Relaxed structures: TiO2

Hydrostatic pressure was applied to TiO2. The atoms and the lattice relaxed at each pressure.

TiO2 (I41/amd), at 4 GPa, relaxed in PBE (VASP):
{"group": "I4_1/amd", "origin": 2, "cell": {"a": 3.789, "c": 9.562}, "sites": [["O", "8e", 0, 0.25, 0.1667], ["Ti", "4b", 0, 0.25, 0.375]]}

TiO2 (I41/amd), at 8 GPa, relaxed in PBE (VASP):
{"group": "I4_1/amd", "origin": 2, "cell": {"a": 3.779, "c": 9.411}, "sites": [["O", "8e", 0, 0.25, 0.1646], ["Ti", "4b", 0, 0.25, 0.375]]}

TiO2 (I41/amd), at 12 GPa, relaxed in PBE (VASP):
{"group": "I4_1/amd", "origin": 2, "cell": {"a": 3.77, "c": 9.258}, "sites": [["O", "8e", 0, 0.25, 0.1624], ["Ti", "4b", 0, 0.25, 0.375]]}
